Computed properties of BaIrSnGe (P4/nmm)

The starting structure is a calculated one from the Alexandria database (agm005215142).

Method
The geometry is from r2SCAN (our DFT code, 500 eV cutoff) under symmetry constraints. Values from PBEsol (our DFT code) and the machine-learned potential PET-MAD-S 1.6 follow a separate relaxation.

Computing times, on virtual CPUs of a shared AMD EPYC server
Method | k-points | One run
r2SCAN (our DFT code) | 8×8×3 | 74 s on 1 CPU
r2SCAN (VASP) | 8×8×3 | not given
PBEsol (our DFT code) | 8×8×3 | 44 s on 1 CPU
r2SCAN+D3(BJ) (our DFT code) | 8×8×3 | 46 s on 1 CPU
OFR2 (VASP) | 8×8×3 | not given
MS-B86bl (VASP) | 8×8×3 | not given
HSE06 (our DFT code) | 8×8×3 | 53 s on 6 CPUs
PET-MAD-S 1.6 | n/a | under 1 s on 1 CPU
One run is the wall time to compute the 8-atom cell from scratch, at fixed geometry with those k-points, plus any analysis of its bands, orbitals and charges, which differs between methods.

The density of states is a broadened average over interpolated bands, and can be 20% or more from the value at the Fermi level itself.

Structure
The crystal is tetragonal (P4/nmm). Its primitive cell in POSCAR format:
BaIrSnGe
1.0
4.2232 0 0
0 4.2232 0
0 0 12.1334
Ge Sn Ba Ir
2 2 2 2
Direct
0.5 0 0.895
0 0.5 0.105
0 0 0.5
0.5 0.5 0.5
0.5 0 0.2431
0 0.5 0.7569
0 0 0
0.5 0.5 0

Stability
At 0 K, PET-MAD-S 1.6 finds it unstable, with imaginary vibration at the zone centre (down to 48i cm⁻¹).

Properties
Formation energy (eV/atom): r2SCAN gives −0.602, PBEsol gives −0.550, PET-MAD-S 1.6 gives −0.608
Volume per atom (Å³): r2SCAN gives 27.05, PBEsol gives 26.14, PET-MAD-S 1.6 gives 27.16
Bulk modulus (GPa): PBEsol gives 59
Density of states at E_F (states/eV per atom): r2SCAN gives 0.37, PBEsol gives 0.42

It has no band gap in r2SCAN. It has none in HSE06 either.